Relaxed structures: Ti3TaCo8

The amount of Fe in Ti3TaCo8 was varied, by putting it in place of one Co atom (site 1 of 2) in cells of 24 and 12 atoms. In each cell the atoms and the lattice relaxed.

Fe substituting for Co (site 1 of 2) in Ti3TaCo8 (P-4m2), 6.25% Fe, spin-polarized, relaxed in PBEsol:
24
Lattice="4.6482 4.6566 0.0065 -4.6482 4.6566 -0.0065 0.0092 -4.6566 6.5781" pbc="T T T"
Co -2.341 3.488 0.829
Co 2.323 3.49 0.824
Co -2.341 5.826 0.829
Co 2.323 5.824 0.824
Ti 0 2.345 1.597
Ti 0 6.969 1.597
Co -1.142 0 2.45
Fe 1.167 0 2.474
Co -1.164 4.657 2.479
Co 1.168 4.657 2.478
Ta -2.316 2.306 3.293
Ta 2.332 2.351 3.3
Co 0.017 -1.165 4.098
Co 0.017 1.165 4.098
Co 0.003 3.493 4.109
Co 0.003 5.82 4.109
Ti -2.313 0 4.986
Ti 2.336 0 4.976
Co -1.154 -2.329 5.757
Co 1.175 -2.327 5.753
Co -1.154 2.329 5.757
Co 1.175 2.327 5.753
Ti 0.007 0 6.573
Ti 4.646 0 6.579

Fe substituting for Co (site 1 of 2) in Ti3TaCo8 (P-4m2), 12.5% Fe, spin-polarized, relaxed in PBEsol:
12
Lattice="0 -4.6749 0 4.6453 0 0.0201 0.0284 0 6.5853" pbc="T T T"
Co 2.308 -3.499 0.841
Co 2.308 -1.176 0.841
Ti 0.008 -2.337 1.592
Fe 1.168 0 2.478
Co 3.495 0 2.486
Ta 2.346 -2.337 3.321
Co 0.027 -3.504 4.107
Co 0.027 -1.171 4.107
Ti 2.353 0 4.998
Co 1.2 -2.337 5.755
Co 3.516 -2.337 5.786
Ti 4.657 0 6.593
